Trigonal Ba2IrAu from first principles

This crystal was built from Ba2IrCu (R3m) by replacing Cu by Au.

Method
VASP relaxed the cell in r2SCAN, with PBE PAW potentials (Ba_sv_GW, Ir, Au), a 520 eV cutoff, Gaussian smearing of 0.1 eV. That geometry also served for the hybrid HSE06 (VASP). A copy was also relaxed with PBEsol (GPAW).

Computing times, on virtual CPUs of a shared Intel Xeon server
Method | k-points | One run
r2SCAN (VASP) | 9×9×9 | not given
r2SCAN (GPAW) | 9×9×9 | 12 min on 6 CPUs
PBEsol (GPAW) | 9×9×9 | 2.6 min on 6 CPUs
mTASK (VASP) | 9×9×9 | not given
revTPSS (VASP) | 9×9×9 | not given
HSE06 (VASP) | 8×8×8 | not given
M06-SX (VASP) | 8×8×8 | not given
One run is the wall time to compute the 4-atom cell from scratch, at fixed geometry with those k-points, plus any analysis of its bands, orbitals and charges, which differs between methods. HSE06 (VASP) takes its exact exchange from every second k-point along each axis. M06-SX (VASP) takes its exact exchange from every second k-point along each axis.

The Fermi velocity is from interpolated bands, which at times puts it 10 to 20% too low. HSE06 tends to make a metal's bands too wide and its moments too large, so a GGA is often nearer to measurement. The density of states is a broadened average over interpolated bands, and can be 20% or more from the value at the Fermi level itself. The k-mesh alone can make changes of about 3% in the density of states, so its trend here is hardly resolved. A review of the runs doubts the density of states, as the average over energy may be far from the value at the Fermi level itself, and can even change the other way.

Structure
data_Ba2IrAu
_symmetry_space_group_name_H-M 'R3m'
_symmetry_Int_Tables_number 160
_cell_length_a 4.597
_cell_length_b 4.597
_cell_length_c 25.452
_cell_angle_alpha 90
_cell_angle_beta 90
_cell_angle_gamma 120
loop_
_atom_site_label
_atom_site_fract_x
_atom_site_fract_y
_atom_site_fract_z
Au1 0 0 0.2524
Ba1 0 0 0.9992
Ba2 0 0 0.8391
Ir1 0 0 0.5859

Properties
Property | Method and value
Formation energy (eV/atom) | r2SCAN gives −0.373, PBEsol gives −0.225
Volume per atom (Å³) | r2SCAN gives 38.81, PBEsol gives 37.11
Density of states at E_F (states/eV per atom) | r2SCAN gives 0.66, HSE06 gives 0.51, PBEsol gives 0.67
Mean Fermi velocity (10⁵ m/s) | r2SCAN gives 2.3, HSE06 gives 3.1, PBEsol gives 2.4

It has no band gap in r2SCAN, and the states at the Fermi level are mainly Ir d and Au d. It has none in HSE06 or M06-SX either. In GPAW, r2SCAN gives a formation energy of −0.330 eV/atom. The hybrid M06-SX in the program VASP disagrees on the mean Fermi velocity, giving 4.5 × 10⁵ m/s.

Stability
At 0 K, the machine-learned potential SevenNet-l3i5 finds almost no stiffness against one strain.